Crystal record: CuNb3O8 (C2/c)

This crystal was modelled from LiNb3O8 (C2/c; itself a constructed crystal) by replacing Li by Cu.

The DFT code relaxed the cell in HSE06, with the DFT code's soft PAW datasets, plane waves to 420 eV, Gaussian smearing of 0.02 eV, and energies, forces and stresses corrected to twice the k-points along each axis by r2SCAN's change. A copy was also relaxed with r2SCAN and the machine-learned potential MACE-MPA-0.

Computing times, on virtual CPUs of a shared Intel Xeon server
Method | k-points | One run
HSE06 | 2×2×3 | 3.6 min on 1 CPU
r2SCAN | 3×3×4 | 1.9 min on 2 CPUs
r2SCAN+D3(BJ) | 3×3×4 | 1.8 min on 1 CPU
HISS | 2×2×3 | 2 min on 2 CPUs
MACE-MPA-0 | n/a | 1.9 s on 1 CPU
One run is the wall time to compute the 24-atom cell from scratch, at fixed geometry with those k-points, plus any analysis of its bands, orbitals and charges, which differs between methods. Semilocal runs correct the energies, forces and stresses of HSE06 and HISS for a coarse k-mesh, and a single run's time leaves them out.

The HSE06 k-mesh is coarse, which can put its gap about 0.05 eV off.

data_CuNb3O8
_symmetry_space_group_name_H-M 'C2/c'
_symmetry_Int_Tables_number 15
_cell_length_a 9.523
_cell_length_b 11.764
_cell_length_c 5.041
_cell_angle_alpha 90
_cell_angle_beta 90.86
_cell_angle_gamma 90
loop_
_atom_site_label
_atom_site_fract_x
_atom_site_fract_y
_atom_site_fract_z
Cu1 0 0.145 0.75
O1 0.1186 0.197 0.1143
O2 0.1174 0.6746 0.0719
O3 0.1297 0.4331 0.0795
O4 0.1516 0.046 0.5599
Nb1 0 0.3361 0.25
Nb2 0.2411 0.0905 0.2461

At 0 K, HSE06 finds no imaginary vibration at the zone centre.

Property | Method and value
Band gap (eV) | HSE06 gives 1.83, r2SCAN gives 0.57
Formation energy (eV/atom) | HSE06 gives −2.432, r2SCAN gives −2.571, MACE-MPA-0 gives −2.413
Volume per atom (Å³) | HSE06 gives 11.76, r2SCAN gives 11.58, MACE-MPA-0 gives 12.21
Bulk modulus (GPa) | MACE-MPA-0 gives 120
Harmonic-mean electron mass (m_e) | r2SCAN gives 1.441

In HSE06 the gap is indirect. The hybrid HISS in a DFT program disagrees on the band gap, giving 2.48 eV.

A sample of this composition has been made, with a cell that fits P21/c (Sahoo et al., 2013).